Relaxed structures: NaNbO3

Films of NaNbO3 with (11-20) faces were cut to different thicknesses. Each has the bulk's composition, and bare surfaces. The in-plane lattice was held at the bulk's, and all atoms relaxed.

The (11-20) surface of NaNbO3 (R3c), 5.5 Å film, relaxed in r2SCAN:
20
Lattice="7.8245 -0.0144 0 -0.1162 5.5761 0 0 0 18.1593" pbc="T T F"
O 3.878 1.447 6.918
O 0.009 3.996 6.918
Na 1.885 5.51 7.166
Na 5.798 5.502 7.19
O 0.01 0.965 8.064
O 3.877 4.478 8.064
Nb 3.894 2.558 8.303
Nb -0.007 2.885 8.303
O 5.856 2.714 8.49
O 1.943 2.721 8.567
O 1.885 5.51 9.593
O 5.798 5.502 9.669
Nb 0.051 0.097 9.856
Nb 3.836 5.346 9.856
O 3.935 1.69 10.096
O -0.048 3.753 10.096
Na 1.943 2.721 10.993
Na 5.856 2.714 10.97
O 0.067 1.208 11.241
O 3.82 4.235 11.241

The (11-20) surface of NaNbO3 (R3c), 8.2 Å film, relaxed in r2SCAN:
30
Lattice="7.8245 -0.0144 0 -0.1162 5.5761 0 0 0 20.9038" pbc="T T F"
O 3.826 2.384 6.008
O 0.018 4.383 7.035
Na 6.014 0.025 7.505
Na 1.96 0.045 7.697
Nb 3.917 2.719 7.702
O 5.954 2.407 7.75
O 1.878 2.426 7.938
Nb -0.012 2.904 8.018
O 3.93 4.516 8.276
O 7.772 0.838 8.967
O 3.989 1.4 9.229
O 7.726 3.556 9.759
O 1.876 5.256 10.316
Na 1.924 2.451 10.43
Nb 3.809 5.464 10.376
Na 5.836 2.444 10.473
Nb -0.103 5.471 10.528
O 5.788 5.249 10.588
O 3.813 3.563 11.144
O 0.077 1.408 11.675
O 3.86 0.845 11.937
O 0.018 4.523 12.628
Nb 3.901 2.897 12.886
O 5.79 2.419 12.965
Na 5.872 0.038 13.206
O 2.041 2.414 13.154
Nb 0.005 2.726 13.202
Na 2.102 0.032 13.399
O 3.93 4.376 13.868
O 7.738 2.377 14.895

The (11-20) surface of NaNbO3 (R3c), 8.2 Å film, relaxed in PBEsol:
30
Lattice="7.8149 0.0008 0 -0.1053 5.5619 0 0 0 20.9038" pbc="T T F"
O 3.864 2.407 6.013
O -0.001 4.36 7.032
Na 5.997 0.026 7.535
Na 1.947 0.039 7.65
Nb 3.91 2.727 7.715
O 5.938 2.41 7.805
O 1.882 2.431 7.904
Nb -0.009 2.884 8.027
O 3.912 4.522 8.294
O -0.01 0.853 8.958
O 3.952 1.409 9.235
O -0.065 3.563 9.761
Na 1.933 2.447 10.437
O 1.888 5.245 10.378
Nb 3.826 5.456 10.375
Na 5.841 2.447 10.467
O 5.795 5.245 10.526
Nb -0.081 5.456 10.529
O 3.842 3.563 11.143
O 0.044 1.409 11.669
O 3.897 0.854 11.945
O 0.004 4.521 12.61
Nb 3.898 2.884 12.876
O 5.79 2.432 12.999
O 2.031 2.409 13.099
Nb 0.003 2.726 13.189
Na 5.855 0.039 13.254
Na 2.089 0.025 13.369
O 3.906 4.36 13.872
O -0.044 2.406 14.891

The (11-20) surface of NaNbO3 (R3c), 11.0 Å film, relaxed in r2SCAN:
40
Lattice="7.8245 -0.0144 0 -0.1162 5.5761 0 0 0 23.6483" pbc="T T F"
O 3.759 1.057 6.712
O -0.087 4.404 6.716
Na 5.905 0.028 7.308
O 5.855 2.56 7.537
Na 1.878 5.416 7.515
Nb 3.877 2.421 7.845
O 1.939 2.873 7.781
Nb 7.746 3.015 7.844
O 0.036 1.02 8.71
O 4.076 4.427 8.704
O 3.939 1.607 9.483
O 7.596 3.819 9.484
O 1.919 5.405 10.311
Nb 0.095 0.163 10.378
Nb 3.905 5.269 10.377
Na 1.922 2.826 10.52
O 5.947 0.01 10.619
Na 5.847 2.623 10.629
O 0.168 1.649 11.503
O 3.845 3.779 11.497
O 0.11 4.437 12.145
O 3.904 0.991 12.151
O 5.889 2.798 13.029
Na 5.789 5.411 13.019
Na 1.98 0.038 13.128
Nb 3.963 2.481 13.271
O 1.977 2.617 13.338
Nb 0.037 2.951 13.271
O 7.654 1.031 14.165
O 3.881 4.395 14.165
O 4.134 1.639 14.945
O -0.022 3.808 14.938
Nb 7.804 0.227 15.804
Nb 3.819 5.209 15.803
O 1.997 0.085 15.867
Na 1.936 2.628 16.133
O 5.797 5.348 16.111
Na 5.847 2.816 16.34
O -0.029 1.616 16.932
O 3.701 3.845 16.937
